Monoclinic ZrPtSe4 from first principles

This crystal was built from SnPtSe4 (P21/m; itself made from SnSe2 by substitution) by replacing Sn by Zr.

VASP relaxed the cell in rev-vdW-DF2, with PBE PAW potentials (Se, Zr_sv, Pt), a 450 eV cutoff, Gaussian smearing of 0.1 eV. That geometry also served for the hybrid HSE06 (VASP) and r2SCAN (VASP).

Computing times, on virtual CPUs of a shared server
Method | k-points | One run
rev-vdW-DF2 (VASP) | 4×9×4 | 3.3 min on 8 CPUs
r2SCAN (VASP) | 4×9×4 | 8.7 min on 8 CPUs
HSE06 (VASP) | 2×5×2 | 9.8 min on 12 CPUs
One run is the wall time to compute the 12-atom cell from scratch, at fixed geometry with those k-points, plus any analysis of its bands, orbitals and charges, which differs between methods.

The cell's proportions changed by 29% as it relaxed. Spin-orbit coupling is left out of the properties listed below, though the crystal holds Pt.

{"space_group": "P21/m (No. 11)", "abc_angstrom": [7.681, 3.748, 9.83], "angles": [90, 91.63, 90], "sites": [["Se", "2e", 0.3837, 0.25, 0.1411], ["Se", "2e", 0.0857, 0.75, 0.3709], ["Se", "2e", 0.8805, 0.25, 0.1146], ["Se", "2e", 0.3576, 0.25, 0.5878], ["Zr", "2e", 0.3663, 0.25, 0.8593], ["Pt", "2e", 0.8639, 0.25, 0.3756]]}

Zr has 6 Se at 2.67 to 2.77 Å; Pt has 6 Se at 2.51 to 2.57 Å.

Band gap (eV): rev-vdW-DF2 gives 0.36, HSE06 gives 1.01, r2SCAN gives 0.60
Formation energy (eV/atom): rev-vdW-DF2 gives −0.839
Volume per atom (Å³): rev-vdW-DF2 gives 23.58

In rev-vdW-DF2 the gap is direct; the valence edge is mainly Se p; the conduction edge is mainly Zr d.